Relaxed structures: Cd2ZnSeTe2

Films of Cd2ZnSeTe2 with (010) faces were cut to different thicknesses. Each has the bulk's composition, and bare surfaces. Indices refer to the conventional cell of the ordered crystal (Imm2). On the tetragonal axes of the simpler crystal in which Se and Te aren't told apart, (010) is of the type {100}. The in-plane lattice was held at the bulk's, and all atoms relaxed.

The (010) surface of Cd2ZnSeTe2 (Imm2), 4.4 Å film, relaxed in r2SCAN (VASP):
12
Lattice="18.8329 0 0 0 4.4094 0 0 0 15.2011" pbc="T T F"
Te 17.196 0 5.815
Te 10.731 0 6.083
Cd 15.876 2.205 6.837
Se 4.335 0 6.915
Cd 9.652 2.205 7.368
Zn 12.834 0 7.556
Zn 3.418 2.205 7.645
Cd 0.235 0 7.833
Se 13.751 2.205 8.286
Cd 6.46 0 8.364
Te 1.315 2.205 9.118
Te 7.779 2.205 9.386

The (010) surface of Cd2ZnSeTe2 (Imm2), 4.4 Å film, relaxed in PBEsol (GPAW):
12
Lattice="18.5773 0 0 0 4.3685 0 0 0 15.2011" pbc="T T F"
Te 16.866 0 6.022
Te 10.717 0 6.127
Se 4.254 0 6.619
Cd 15.603 2.184 7.082
Cd 9.553 2.184 7.307
Zn 3.383 2.184 7.429
Zn 12.672 0 7.772
Cd 0.264 0 7.894
Cd 6.315 0 8.119
Se 13.543 2.184 8.582
Te 1.428 2.184 9.075
Te 7.577 2.184 9.179

The (010) surface of Cd2ZnSeTe2 (Imm2), 6.6 Å film, relaxed in r2SCAN (VASP):
18
Lattice="18.8329 0 0 0 4.4094 0 0 0 17.4022" pbc="T T F"
Te 17.196 0 6.196
Te 11.3 0 6.318
Se 4.467 0 6.408
Cd 9.781 2.205 6.943
Zn 3.464 2.205 6.958
Cd 15.739 2.205 6.95
Cd 5.807 0 8.701
Zn 12.459 0 8.701
Cd 18.532 0 8.701
Te 1.524 2.205 8.701
Te 7.615 2.205 8.701
Se 13.791 2.205 8.701
Zn 3.464 2.205 10.445
Cd 9.781 2.205 10.459
Cd 15.739 2.205 10.452
Se 4.467 0 10.995
Te 11.3 0 11.084
Te 17.196 0 11.206

The (010) surface of Cd2ZnSeTe2 (Imm2), 6.6 Å film, relaxed in PBEsol (GPAW):
18
Lattice="18.5773 0 0 0 4.3685 0 0 0 17.4022" pbc="T T F"
Te 16.971 0 6.221
Te 11.134 0 6.332
Se 4.429 0 6.414
Zn 3.426 2.184 6.984
Cd 9.642 2.184 6.975
Cd 15.54 2.184 6.99
Cd 5.725 0 8.701
Zn 12.27 0 8.701
Cd 18.276 0 8.701
Te 1.485 2.184 8.701
Te 7.495 2.184 8.701
Se 13.593 2.184 8.701
Zn 3.426 2.184 10.418
Cd 9.642 2.184 10.427
Cd 15.54 2.184 10.412
Se 4.429 0 10.989
Te 11.134 0 11.07
Te 16.971 0 11.182

The (010) surface of Cd2ZnSeTe2 (Imm2), 8.8 Å film, relaxed in r2SCAN (VASP):
24
Lattice="18.8329 0 0 0 4.4094 0 0 0 19.6033" pbc="T T F"
Te 17.047 0 6.13
Se 4.449 0 6.293
Te 11.406 0 6.323
Zn 3.514 2.205 6.953
Cd 9.941 2.205 7.096
Cd 15.732 2.205 7.149
Cd 5.96 0 8.447
Cd 18.67 0 8.401
Zn 12.553 0 8.672
Te 1.6 2.205 8.717
Te 7.709 2.205 8.737
Se 13.832 2.205 8.924
Se 4.415 0 10.679
Te 11.016 0 10.887
Te 17.126 0 10.867
Zn 3.137 2.205 10.932
Cd 9.254 2.205 11.202
Cd 15.376 2.205 11.156
Cd 0.524 0 12.507
Cd 6.316 0 12.454
Zn 12.931 0 12.65
Te 1.989 2.205 13.28
Se 13.865 2.205 13.31
Te 7.631 2.205 13.473

The (010) surface of Cd2ZnSeTe2 (Imm2), 8.8 Å film, relaxed in PBEsol (GPAW):
24
Lattice="18.5773 0 0 0 4.3685 0 0 0 19.6033" pbc="T T F"
Te 16.821 0 6.169
Se 4.423 0 6.31
Te 11.226 0 6.347
Zn 3.484 2.184 6.986
Cd 9.79 2.184 7.134
Cd 15.538 2.184 7.196
Cd 18.42 0 8.418
Cd 5.881 0 8.47
Zn 12.366 0 8.679
Te 1.571 2.184 8.725
Te 7.597 2.184 8.768
Se 13.636 2.184 8.932
Se 4.347 0 10.671
Te 16.886 0 10.836
Te 10.859 0 10.878
Zn 3.078 2.184 10.924
Cd 15.17 2.184 11.133
Cd 9.132 2.184 11.185
Cd 6.249 0 12.407
Cd 0.501 0 12.47
Zn 12.773 0 12.618
Te 1.937 2.184 13.256
Se 13.712 2.184 13.293
Te 7.533 2.184 13.435
